Relaxed structures: La2Pt3Zn4In

One point defect at a time was put into La2Pt3Zn4In: In-on-Zn antisite (site 2 of 3); La interstitial. The perfect cell has 30 atoms. Its lattice was held, and the atoms relaxed.

A neutral In-on-Zn antisite (site 2 of 3) in La2Pt3Zn4In (P-4m2), 30-atom cell, relaxed in r2SCAN:
{"group": "C222", "cell": {"a": 5.9, "b": 17.701, "c": 11.462}, "sites": [["In", "2b", 0, 0.5, 0], ["In", "2d", 0, 0, 0.5], ["In", "4g", 0, 0.166, 0], ["La", "4k", 0.25, 0.25, 0.2574], ["La", "8l", 0.2493, 0.4154, 0.7417], ["Pt", "2a", 0, 0, 0], ["Pt", "4g", 0, 0.3338, 0], ["Pt", "4k", 0.25, 0.25, 0.6385], ["Pt", "8l", 0.2391, 0.4122, 0.3622], ["Zn", "2c", 0, 0.5, 0.5], ["Zn", "4h", 0, 0.1692, 0.5], ["Zn", "4h", 0, 0.3304, 0.5], ["Zn", "4k", 0.25, 0.25, 0.8601], ["Zn", "8l", 0.2499, 0.0829, 0.1419]]}

A neutral In-on-Zn antisite (site 2 of 3) in La2Pt3Zn4In (P-4m2), 30-atom cell, relaxed in PBEsol:
{"group": "C222", "cell": {"a": 5.806, "b": 17.418, "c": 11.535}, "sites": [["In", "2b", 0, 0.5, 0], ["In", "2d", 0, 0, 0.5], ["In", "4g", 0, 0.1665, 0], ["La", "4k", 0.25, 0.25, 0.2598], ["La", "8l", 0.2493, 0.0842, 0.7402], ["Pt", "2a", 0, 0, 0], ["Pt", "4g", 0, 0.3335, 0], ["Pt", "4k", 0.25, 0.25, 0.6399], ["Pt", "8l", 0.2393, 0.4127, 0.3596], ["Zn", "2c", 0, 0.5, 0.5], ["Zn", "4h", 0, 0.169, 0.5], ["Zn", "4h", 0, 0.331, 0.5], ["Zn", "4k", 0.25, 0.25, 0.8581], ["Zn", "8l", 0.2496, 0.4169, 0.1426]]}

A neutral La interstitial in La2Pt3Zn4In (P-4m2), 30-atom cell, relaxed in r2SCAN:
31
Lattice="4.1722 -4.1722 0 8.3444 4.1722 0 0 0 11.4624" pbc="T T T"
In 6.258 -2.086 0.018
Zn 10.43 0 1.482
Zn 2.246 -0.009 1.567
Zn 6.099 0.009 1.567
La 8.344 2.086 1.576
La 4.134 -2.174 2.93
La 8.383 -1.998 2.93
Pt 2.046 -0.082 4.067
Pt 10.43 0 4.106
Pt 6.298 0.082 4.067
La 8.344 2.086 4.377
Zn 6.258 -2.086 5.445
Zn 4.172 0 5.505
Zn 4.216 -3.9 5.891
Zn 2.384 -2.062 5.907
Zn 8.301 -0.273 5.891
Zn 5.96 2.062 5.907
Pt 4.483 -1.848 7.233
Pt 3.861 1.848 7.233
Pt 8.344 2.086 7.282
La 2.015 -0.128 8.445
La 10.43 0 8.424
La 6.33 0.128 8.445
Zn 4.379 -1.957 9.646
Zn 3.965 1.957 9.646
Zn 8.344 2.086 9.856
Pt 4.327 -4.065 11.234
In 2.394 -2.118 11.213
Pt 8.189 -0.107 11.234
In 5.951 2.118 11.213
Pt 4.172 0 11.352

A neutral La interstitial in La2Pt3Zn4In (P-4m2), 30-atom cell, relaxed in PBEsol:
31
Lattice="4.1054 -4.1054 0 8.2109 4.1054 0 0 0 11.5347" pbc="T T T"
In 6.158 -2.053 0.017
Zn 10.264 0 1.542
Zn 2.244 -0.03 1.552
Zn 5.967 0.03 1.552
La 8.211 2.053 1.657
La 4.086 -2.152 2.958
La 8.23 -1.954 2.958
Pt 2.03 -0.097 4.035
Pt 6.181 0.097 4.035
Pt 10.264 0 4.16
La 8.211 2.053 4.417
Zn 6.158 -2.053 5.439
Zn 4.105 0 5.548
Zn 4.198 -3.842 5.936
Zn 8.118 -0.263 5.936
Zn 2.367 -2.007 5.955
Zn 5.843 2.007 5.955
Pt 4.47 -1.821 7.304
Pt 3.741 1.821 7.304
Pt 8.211 2.053 7.326
La 10.264 0 8.417
La 2.019 -0.147 8.525
La 6.192 0.147 8.525
Zn 8.015 -2.115 9.703
Zn 4.302 -1.99 9.703
Zn 8.211 2.053 9.888
Pt 4.249 -4.033 11.338
In 2.314 -2.122 11.272
Pt 8.068 -0.072 11.338
In 5.897 2.122 11.272
Pt 4.105 0 11.355
